Cubic InCuNiSn from first principles

This crystal was built from AgCuNiSn (F-43m; itself made from Ni3Sn by substitution) by replacing Ag by In.

Method
Structure relaxed by PBEsol in the program VASP. Relaxed separately: the machine-learned potential PET-OMat-S.

Computing times, on virtual CPUs of a shared server
Method | k-points | One run
PBEsol (VASP) | 10×10×10 | 71 s on 1 CPU
PET-OMat-S | n/a | under 1 s on 1 CPU
One run is the wall time to compute the 4-atom cell from scratch, at fixed geometry with those k-points, plus any analysis of its bands, orbitals and charges, which differs between methods.

A machine-learned potential finds that this structure, once disturbed, distorts and gains at least 380 meV per atom. The density of states is a broadened average over interpolated bands, and can be 20% or more from the value at the Fermi level itself. The properties listed below are for a state with no moment on Ni. The Fermi velocity is from interpolated bands, which at times puts it 10 to 20% too low.

Properties
Formation energy (eV/atom): PBEsol gives 0.321, PET-OMat-S gives 0.318
Volume per atom (Å³): PBEsol gives 17.08, PET-OMat-S gives 17.94
Density of states at E_F (states/eV per atom): PBEsol gives 0.50
Mean Fermi velocity (10⁵ m/s): PBEsol gives 7.1

It has no band gap in PBEsol.

Stability
At 0 K, PET-OMat-S finds it unstable, with imaginary vibration at the zone centre (down to 42i cm⁻¹). In PBEsol it is unstable against its elements.

Structure
data_InCuNiSn
_symmetry_space_group_name_H-M 'F-43m'
_symmetry_Int_Tables_number 216
_cell_length_a 6.489
_cell_length_b 6.489
_cell_length_c 6.489
_cell_angle_alpha 90
_cell_angle_beta 90
_cell_angle_gamma 90
loop_
_atom_site_label
_atom_site_fract_x
_atom_site_fract_y
_atom_site_fract_z
Ni1 0 0 0.5
Cu1 0.25 0.25 0.25
In1 0.25 0.25 0.75
Sn1 0 0 0